Relaxed structures: Ge3Si5

One point defect at a time was put into Ge3Si5: Si vacancy (next to 4 Si); Si-on-Ge antisite (site 1 of 2); H interstitial. The perfect cell has 32 atoms. Its lattice was held, and the atoms relaxed.

Ge3Si5 (P-4m2), relaxed in r2SCAN:
{"group": "P-4m2", "cell": {"a": 3.904, "c": 11.029}, "sites": [["Ge", "1a", 0, 0, 0], ["Ge", "2f", 0.5, 0.5, 0.2519], ["Si", "1d", 0, 0, 0.5], ["Si", "2g", 0, 0.5, 0.3784], ["Si", "2g", 0, 0.5, 0.874]]}

A neutral Si vacancy (next to 4 Si) in Ge3Si5 (P-4m2), 32-atom cell, relaxed in r2SCAN:
{"group": "I-4m2", "cell": {"a": 7.808, "c": 22.058}, "sites": [["Ge", "2c", 0, 0.5, 0.25], ["Ge", "2d", 0, 0.5, 0.75], ["Ge", "4e", 0, 0, 0.2516], ["Ge", "16j", 0.2443, 0.2479, 0.8781], ["Si", "2b", 0, 0, 0.5], ["Si", "4f", 0, 0.5, 0.0021], ["Si", "8i", 0, 0.2439, 0.9455], ["Si", "8i", 0, 0.2482, 0.1869], ["Si", "8i", 0, 0.2494, 0.4385], ["Si", "8i", 0, 0.2534, 0.6854]]}

A neutral Si vacancy (next to 4 Si) in Ge3Si5 (P-4m2), 32-atom cell, relaxed in PBEsol:
{"group": "I-4m2", "cell": {"a": 7.801, "c": 22.023}, "sites": [["Ge", "2c", 0, 0.5, 0.25], ["Ge", "2d", 0, 0.5, 0.75], ["Ge", "4e", 0, 0, 0.2546], ["Ge", "16j", 0.2395, 0.2445, 0.8798], ["Si", "2b", 0, 0, 0.5], ["Si", "4f", 0, 0.5, 0.0008], ["Si", "8i", 0, 0.2254, 0.952], ["Si", "8i", 0, 0.2461, 0.1874], ["Si", "8i", 0, 0.2513, 0.4385], ["Si", "8i", 0, 0.2574, 0.683]]}

A neutral Si-on-Ge antisite (site 1 of 2) in Ge3Si5 (P-4m2), 32-atom cell, relaxed in r2SCAN:
32
Lattice="0 7.8084 0 -7.8084 0 0 3.9042 3.9042 11.0292" pbc="T T T"
Si -5.856 3.911 1.381
Si -1.952 3.907 1.393
Si -5.856 7.802 1.381
Si -1.952 7.806 1.393
Ge -5.856 1.952 2.766
Ge -1.952 1.952 2.778
Ge -5.856 5.856 2.778
Ge -1.952 5.856 2.79
Si -3.907 1.952 4.17
Si 0.003 1.952 4.17
Si -3.911 5.856 4.183
Si 0.006 5.856 4.183
Si -3.909 3.899 5.52
Si 0.005 3.899 5.52
Si -3.909 7.813 5.52
Si 0.005 7.813 5.52
Si -1.952 3.903 6.853
Si 1.952 3.88 6.876
Si -1.952 7.81 6.853
Si 1.952 7.832 6.876
Ge -1.952 9.761 8.249
Ge -1.952 5.856 8.251
Ge 1.952 5.856 8.253
Si 1.952 9.761 8.251
Si -3.905 5.856 9.641
Si 0.001 5.856 9.641
Si -3.928 9.761 9.619
Si 0.024 9.761 9.619
Ge 0.005 7.814 11.024
Ge 3.899 7.814 11.024
Ge 0.005 11.707 11.024
Ge 3.899 11.707 11.024

A neutral Si-on-Ge antisite (site 1 of 2) in Ge3Si5 (P-4m2), 32-atom cell, relaxed in PBEsol:
32
Lattice="0 7.8006 0 -7.8006 0 0 3.9003 3.9003 11.0117" pbc="T T T"
Si -5.85 3.907 1.378
Si -1.95 3.903 1.393
Si -5.85 7.794 1.378
Si -1.95 7.797 1.393
Ge -5.85 1.95 2.762
Ge -1.95 1.95 2.776
Ge -5.85 5.85 2.776
Ge -1.95 5.85 2.79
Si -3.903 1.95 4.166
Si 0.003 1.95 4.166
Si -3.907 5.85 4.18
Si 0.007 5.85 4.18
Si -3.906 3.895 5.512
Si 0.006 3.895 5.512
Si -3.906 7.806 5.512
Si 0.006 7.806 5.512
Si -1.95 3.899 6.84
Si -1.95 7.802 6.84
Si 1.95 3.875 6.864
Si 1.95 7.826 6.864
Ge -1.95 5.85 8.236
Ge 1.95 5.85 8.237
Ge -1.95 9.751 8.234
Si 1.95 9.751 8.236
Si -3.901 5.85 9.625
Si 0.001 5.85 9.625
Si -3.925 9.751 9.601
Si 0.025 9.751 9.601
Ge 0.006 7.807 11.006
Ge 3.895 7.807 11.006
Ge 0.006 11.695 11.006
Ge 3.895 11.695 11.006

A neutral H interstitial in Ge3Si5 (P-4m2), 32-atom cell, spin-polarized, relaxed in r2SCAN:
33
Lattice="0 7.8084 0 -7.8084 0 0 3.9042 3.9042 11.0292" pbc="T T T"
Ge -0.021 3.896 0.007
Ge -3.797 7.801 0.058
Si -5.878 3.896 1.394
Si -2.003 3.896 1.364
Si -5.817 7.801 1.366
Si -1.653 7.801 1.602
H -0.368 7.801 2.517
Ge -5.911 1.939 2.768
Ge -2.021 2.023 2.812
Ge -2.021 5.77 2.812
Ge -5.911 5.854 2.768
Si -3.97 1.957 4.184
Si -0.048 1.971 4.179
Si -3.97 5.836 4.184
Si -0.048 5.822 4.179
Si -3.942 3.896 5.537
Si 0.003 3.896 5.541
Si -3.922 7.801 5.511
Si -0.031 7.801 5.479
Si -1.953 7.801 6.847
Si 1.921 7.801 6.831
Si -1.966 3.896 6.856
Si 1.937 3.896 6.892
Ge -1.949 5.848 8.246
Ge 1.933 5.867 8.247
Ge 1.933 9.735 8.247
Ge -1.949 9.753 8.246
Si -3.909 5.872 9.613
Si -3.909 9.729 9.613
Si 0.002 5.83 9.661
Si 0.002 9.771 9.661
Ge -3.839 3.896 10.934
Ge -0.04 7.801 11.011

A neutral H interstitial in Ge3Si5 (P-4m2), 32-atom cell, spin-polarized, relaxed in PBEsol:
33
Lattice="0 7.8006 0 -7.8006 0 0 3.9003 3.9003 11.0117" pbc="T T T"
Ge -0.024 3.893 0.007
Ge -3.755 7.793 0.089
Si -5.874 3.893 1.391
Si -2.013 3.893 1.351
Si -5.808 7.793 1.359
Si -1.607 7.793 1.629
H -0.291 7.793 2.569
Ge -5.915 1.933 2.759
Ge -2.03 2.024 2.806
Ge -2.03 5.761 2.806
Ge -5.915 5.852 2.759
Si -3.977 1.954 4.179
Si -0.057 1.968 4.167
Si -3.977 5.832 4.179
Si -0.057 5.818 4.167
Si -3.942 3.893 5.525
Si 0.004 3.893 5.527
Si -3.919 7.793 5.504
Si -0.036 7.793 5.46
Si -1.966 3.893 6.836
Si -1.949 7.793 6.834
Si 1.913 7.793 6.811
Si 1.932 3.893 6.88
Ge -1.947 5.839 8.229
Ge 1.922 5.863 8.23
Ge -1.947 9.746 8.229
Ge 1.922 9.722 8.23
Si -3.91 5.87 9.591
Si -3.91 9.716 9.591
Si -0.002 5.811 9.651
Si -0.002 9.775 9.651
Ge -3.833 3.893 10.907
Ge -0.05 7.793 10.979
